Relaxed structures: SiGe7

Shear strain was applied to SiGe7 between [100] and [010]. The strain is the decrease of the right angle between them, in hundredths of a radian. Indices refer to the conventional cell of the ordered crystal (Pmm2). On the cubic axes of the simpler crystal in which Ge and Si aren't told apart, [010] is of the type <110> and [100] is of the type <110>. Only the atoms relaxed in the strained cells.

SiGe7 (Pmm2), relaxed in PBE (GPAW):
{"group": "Pmm2", "cell": {"a": 4.053, "b": 8.104, "c": 5.72}, "sites": [["Ge", "1a", 0, 0, 0.2591], ["Ge", "1b", 0, 0.5, 0.247], ["Ge", "1d", 0.5, 0.5, 0.4997], ["Ge", "2g", 0, 0.2474, 0], ["Ge", "2h", 0.5, 0.2455, 0.7469], ["Si", "1c", 0.5, 0, 0.5004]]}

SiGe7 (Pmm2), relaxed in RPBE (VASP):
{"group": "Pmm2", "cell": {"a": 4.094, "b": 8.19, "c": 5.783}, "sites": [["Ge", "1a", 0, 0, 0.26], ["Ge", "1b", 0, 0.5, 0.2466], ["Ge", "1d", 0.5, 0.5, 0.4996], ["Ge", "2g", 0, 0.2471, 0.0001], ["Ge", "2h", 0.5, 0.245, 0.7465], ["Si", "1c", 0.5, 0, 0.5006]]}

SiGe7 (Pmm2), relaxed in LDA (CP2K):
{"group": "Pmm2", "cell": {"a": 3.936, "b": 7.87, "c": 5.555}, "sites": [["Ge", "1a", 0, 0, 0.2572], ["Ge", "1b", 0, 0.5, 0.2478], ["Ge", "1d", 0.5, 0.5, 0.4998], ["Ge", "2g", 0, 0.2481, 0], ["Ge", "2h", 0.5, 0.2464, 0.7476], ["Si", "1c", 0.5, 0, 0.5001]]}

SiGe7 (Pmm2), +0.75% shear strain between [100] and [010], relaxed in PBE (GPAW):
{"group": "P2", "cell": {"a": 4.053, "b": 5.72, "c": 8.104, "beta": 90.43}, "sites": [["Ge", "1a", 0, 0.2591, 0], ["Ge", "1b", 0, 0.247, 0.5], ["Ge", "1d", 0.5, 0.4996, 0.5], ["Ge", "2e", 0.0002, 0, 0.2474], ["Ge", "2e", 0.4999, 0.7469, 0.7545], ["Si", "1c", 0.5, 0.5003, 0]]}

SiGe7 (Pmm2), +0.75% shear strain between [100] and [010], relaxed in LDA (CP2K):
{"group": "P2", "cell": {"a": 3.936, "b": 5.555, "c": 7.87, "beta": 90.43}, "sites": [["Ge", "1a", 0, 0.2572, 0], ["Ge", "1b", 0, 0.2478, 0.5], ["Ge", "1d", 0.5, 0.4998, 0.5], ["Ge", "2e", 0, 0, 0.2481], ["Ge", "2e", 0.5, 0.7476, 0.2464], ["Si", "1c", 0.5, 0.5001, 0]]}

SiGe7 (Pmm2), +1.5% shear strain between [100] and [010], relaxed in PBE (GPAW):
{"group": "P2", "cell": {"a": 4.053, "b": 5.72, "c": 8.104, "beta": 90.86}, "sites": [["Ge", "1a", 0, 0.2592, 0], ["Ge", "1b", 0, 0.2471, 0.5], ["Ge", "1d", 0.5, 0.4996, 0.5], ["Ge", "2e", 0.0003, 0, 0.2474], ["Ge", "2e", 0.4998, 0.747, 0.7545], ["Si", "1c", 0.5, 0.5003, 0]]}

SiGe7 (Pmm2), +1.5% shear strain between [100] and [010], relaxed in LDA (CP2K):
{"group": "P2", "cell": {"a": 3.936, "b": 5.555, "c": 7.87, "beta": 90.86}, "sites": [["Ge", "1a", 0, 0.2572, 0], ["Ge", "1b", 0, 0.2478, 0.5], ["Ge", "1d", 0.5, 0.4998, 0.5], ["Ge", "2e", 0, 0, 0.2481], ["Ge", "2e", 0.5, 0.7476, 0.2464], ["Si", "1c", 0.5, 0.5001, 0]]}

SiGe7 (Pmm2), +2.25% shear strain between [100] and [010], relaxed in PBE (GPAW):
{"group": "P2", "cell": {"a": 4.053, "b": 5.72, "c": 8.104, "beta": 91.29}, "sites": [["Ge", "1a", 0, 0.2592, 0], ["Ge", "1b", 0, 0.2471, 0.5], ["Ge", "1d", 0.5, 0.4996, 0.5], ["Ge", "2e", 0.0003, 0, 0.2474], ["Ge", "2e", 0.4997, 0.747, 0.7545], ["Si", "1c", 0.5, 0.5003, 0]]}

SiGe7 (Pmm2), +2.25% shear strain between [100] and [010], relaxed in RPBE (VASP):
{"group": "P2", "cell": {"a": 4.095, "b": 5.782, "c": 8.191, "beta": 91.29}, "sites": [["Ge", "1a", 0, 0.2601, 0], ["Ge", "1b", 0, 0.2467, 0.5], ["Ge", "1d", 0.5, 0.4995, 0.5], ["Ge", "2e", 0.0003, 0, 0.2471], ["Ge", "2e", 0.4998, 0.7466, 0.755], ["Si", "1c", 0.5, 0.5005, 0]]}

SiGe7 (Pmm2), +2.25% shear strain between [100] and [010], relaxed in r2SCAN (GPAW):
{"group": "P2", "cell": {"a": 3.997, "b": 5.643, "c": 7.991, "beta": 91.29}, "sites": [["Ge", "1a", 0, 0.2577, 0], ["Ge", "1b", 0, 0.2476, 0.5], ["Ge", "1d", 0.5, 0.4998, 0.5], ["Ge", "2e", 0.0001, 0, 0.2479], ["Ge", "2e", 0.5, 0.7474, 0.2462], ["Si", "1c", 0.5, 0.5002, 0]]}

SiGe7 (Pmm2), +2.25% shear strain between [100] and [010], relaxed in LDA (CP2K):
{"group": "P2", "cell": {"a": 3.937, "b": 5.555, "c": 7.87, "beta": 91.29}, "sites": [["Ge", "1a", 0, 0.2572, 0], ["Ge", "1b", 0, 0.2478, 0.5], ["Ge", "1d", 0.5, 0.4998, 0.5], ["Ge", "2e", 0.0001, 0, 0.2481], ["Ge", "2e", 0.5, 0.7476, 0.2464], ["Si", "1c", 0.5, 0.5001, 0]]}
